Relaxed structures: HfSSe

In a sheet of HfSSe, a fraction x of the Hf atoms was replaced by Sn. Every composition used one cell of 12 atoms with 4 of these sites, and the atoms and the in-plane lattice relaxed.

A sheet of Hf3SnS4Se4, relaxed in PBEsol (GPAW):
12
Lattice="6.4012 3.6657 0 -6.4012 3.6657 0 0 0 16.2432" pbc="T T F"
Se -1.078 1.856 6.496
Se -1.078 5.476 6.496
S -4.223 3.666 6.697
S 2.118 3.666 6.723
Sn 0 0 8.122
Hf -3.201 1.833 8.122
Hf 3.201 1.833 8.122
Hf 0 3.666 8.122
S -2.118 3.666 9.52
S 4.223 3.666 9.546
Se 1.078 1.856 9.747
Se 1.078 5.476 9.747

A sheet of HfSn3S4Se4, relaxed in PBEsol (GPAW):
12
Lattice="6.4344 3.7136 0 -6.4344 3.7136 0 0 0 16.2307" pbc="T T F"
Se -1.07 1.857 6.487
Se -1.072 5.57 6.512
S -4.276 3.688 6.677
S 2.158 3.74 6.677
Sn 0 0 8.115
Hf -3.217 1.857 8.115
Sn 3.217 1.857 8.115
Sn 0 3.714 8.115
S -2.158 3.688 9.554
S 4.276 3.74 9.554
Se 1.072 1.857 9.719
Se 1.07 5.57 9.744
